Relaxed structures: GeSi2O6

In GeSi2O6, every Ge atom was replaced by C, Ti, Sn or Hf. Each began in the structure of GeSi2O6, and the atoms and the lattice relaxed within its symmetry.

GeSi2O6 (C222), unstable to distortion according to a learned potential, relaxed in rSCAN (VASP):
{"group": "C222", "cell": {"a": 5.12, "b": 9.044, "c": 5.66}, "sites": [["Ge", "2b", 0, 0.5, 0], ["O", "4h", 0, 0.2192, 0.5], ["O", "8l", 0.2082, 0.3945, 0.1745], ["Si", "4k", 0.25, 0.25, 0.3365]]}

CSi2O6 (C222), unstable to distortion according to a learned potential, relaxed in r2SCAN (our DFT code):
{"group": "C222", "cell": {"a": 4.878, "b": 8.1, "c": 5.237}, "sites": [["C", "2b", 0, 0.5, 0], ["O", "4h", 0, 0.1924, 0.5], ["O", "8l", 0.172, 0.4071, 0.1495], ["Si", "4k", 0.25, 0.25, 0.3221]]}

CSi2O6 (C222), unstable to distortion according to a learned potential, relaxed in rSCAN (VASP):
{"group": "C222", "cell": {"a": 4.876, "b": 8.09, "c": 5.236}, "sites": [["C", "2b", 0, 0.5, 0], ["O", "4h", 0, 0.1928, 0.5], ["O", "8l", 0.1719, 0.4069, 0.1496], ["Si", "4k", 0.25, 0.25, 0.3223]]}

TiSi2O6 (C222), relaxed in r2SCAN (our DFT code):
{"group": "C222", "cell": {"a": 5.132, "b": 9.406, "c": 5.805}, "sites": [["O", "4h", 0, 0.2181, 0.5], ["O", "8l", 0.1988, 0.3878, 0.1799], ["Si", "4k", 0.25, 0.25, 0.3407], ["Ti", "2b", 0, 0.5, 0]]}

TiSi2O6 (C222), relaxed in rSCAN (VASP):
{"group": "C222", "cell": {"a": 5.127, "b": 9.409, "c": 5.804}, "sites": [["O", "4h", 0, 0.2188, 0.5], ["O", "8l", 0.1993, 0.3877, 0.18], ["Si", "4k", 0.25, 0.25, 0.3408], ["Ti", "2b", 0, 0.5, 0]]}

SnSi2O6 (C222), unstable to distortion according to a learned potential, relaxed in r2SCAN (our DFT code):
{"group": "C222", "cell": {"a": 5.188, "b": 9.539, "c": 5.863}, "sites": [["O", "4h", 0, 0.2314, 0.5], ["O", "8l", 0.2272, 0.3888, 0.1849], ["Si", "4k", 0.25, 0.25, 0.3408], ["Sn", "2b", 0, 0.5, 0]]}

SnSi2O6 (C222), unstable to distortion according to a learned potential, relaxed in rSCAN (VASP):
{"group": "C222", "cell": {"a": 5.178, "b": 9.539, "c": 5.854}, "sites": [["O", "4h", 0, 0.2309, 0.5], ["O", "8l", 0.2254, 0.3886, 0.1847], ["Si", "4k", 0.25, 0.25, 0.3408], ["Sn", "2b", 0, 0.5, 0]]}

HfSi2O6 (C222), unstable to distortion according to a learned potential, relaxed in r2SCAN (our DFT code):
{"group": "C222", "cell": {"a": 5.166, "b": 9.826, "c": 5.971}, "sites": [["Hf", "2b", 0, 0.5, 0], ["O", "4h", 0, 0.2243, 0.5], ["O", "8l", 0.2074, 0.3827, 0.1886], ["Si", "4k", 0.25, 0.25, 0.3441]]}

HfSi2O6 (C222), unstable to distortion according to a learned potential, relaxed in rSCAN (VASP):
{"group": "C222", "cell": {"a": 5.156, "b": 9.808, "c": 5.96}, "sites": [["Hf", "2b", 0, 0.5, 0], ["O", "4h", 0, 0.2241, 0.5], ["O", "8l", 0.2062, 0.3827, 0.1882], ["Si", "4k", 0.25, 0.25, 0.3439]]}

SnSi2O6 (C222), held on the lattice of GeSi2O6, relaxed in r2SCAN (our DFT code):
{"group": "C222", "cell": {"a": 5.118, "b": 9.015, "c": 5.65}, "sites": [["O", "4h", 0, 0.2536, 0.5], ["O", "8l", 0.24, 0.1032, 0.1781], ["Si", "4k", 0.25, 0.25, 0.3359], ["Sn", "2b", 0, 0.5, 0]]}

SnSi2O6 (C222), held on the lattice of GeSi2O6, relaxed in rSCAN (VASP):
{"group": "C222", "cell": {"a": 5.12, "b": 9.044, "c": 5.66}, "sites": [["O", "4h", 0, 0.2497, 0.5], ["O", "8l", 0.2445, 0.1038, 0.1788], ["Si", "4k", 0.25, 0.25, 0.3366], ["Sn", "2b", 0, 0.5, 0]]}
